Relaxed structures: Ti2InN

The crystal structure of Ti2InN was changed from P63/mmc to R-3m or R3m. The composition was held, and the atoms and the lattice relaxed within each structure's symmetry.

Ti2InN (P63/mmc), relaxed in AM05 (SIESTA):
{"group": "P6_3/mmc", "cell": {"a": 3.053, "c": 13.978}, "sites": [["In", "2c", "1/3", "2/3", 0.25], ["N", "2a", 0, 0, 0], ["Ti", "4f", "1/3", "2/3", 0.5794]]}

Ti2InN (R-3m), relaxed in OFR2 (VASP):
{"group": "R-3m", "cell": {"a": 3.053, "c": 21.036}, "sites": [["In", "3a", 0, 0, 0], ["N", "3b", 0, 0, 0.5], ["Ti", "6c", 0, 0, 0.22]]}

Ti2InN (R-3m), relaxed in AM05 (SIESTA):
{"group": "R-3m", "cell": {"a": 3.051, "c": 21.062}, "sites": [["In", "3a", 0, 0, 0], ["N", "3b", 0, 0, 0.5], ["Ti", "6c", 0, 0, 0.2194]]}

Ti2InN (R3m), relaxed in OFR2 (VASP):
{"group": "R3m", "cell": {"a": 3.047, "c": 21.087}, "sites": [["In", "3a", 0, 0, 0.5531], ["N", "3a", 0, 0, 0.3852], ["Ti", "3a", 0, 0, 0.7728], ["Ti", "3a", 0, 0, 0.9992]]}

Ti2InN (R3m), relaxed in AM05 (SIESTA):
{"group": "R3m", "cell": {"a": 3.044, "c": 21.108}, "sites": [["In", "3a", 0, 0, 0.553], ["N", "3a", 0, 0, 0.3854], ["Ti", "3a", 0, 0, 0.7722], ["Ti", "3a", 0, 0, 0.9997]]}
